Relaxed structures: PbO

In a sheet of PbO, a fraction x of the Pb atoms was replaced by Sn. Every composition used one cell of 8 atoms with 4 of these sites, and the atoms and the in-plane lattice relaxed.

A sheet of SnPb3O4, relaxed in PBEsol:
8
Lattice="-3.9163 3.9163 0 -3.9163 -3.9163 0 0 0 15.4184" pbc="T T F"
Pb -3.916 -1.958 6.503
Pb -3.916 1.958 6.503
O -5.874 -1.924 7.723
O -7.798 0 7.723
O -3.951 0 7.723
O -5.874 1.924 7.723
Sn -5.874 0 8.817
Pb -1.958 0 8.959

A sheet of SnPbO2, relaxed in PBEsol:
8
Lattice="-3.8595 3.8595 0 -3.8716 -3.8716 0 0 0 15.4012" pbc="T T F"
Pb -3.863 1.927 6.438
Sn -3.869 -1.939 6.589
O -3.84 -3.84 7.701
O -1.967 -1.967 7.701
O -5.77 -1.911 7.701
O -3.897 -0.037 7.701
Sn -5.798 -0.009 8.812
Pb -1.933 -0.003 8.963

A sheet of Sn3PbO4, relaxed in PBEsol:
8
Lattice="-3.8229 3.8229 0 -3.8229 -3.8229 0 0 0 15.384" pbc="T T F"
Pb -3.823 1.911 6.419
Sn -3.823 -1.911 6.578
O -3.823 -3.795 7.705
O -5.706 -1.911 7.705
O -1.94 -1.911 7.705
O -3.823 -0.028 7.705
Sn -5.734 0 8.86
Sn -1.911 0 8.86
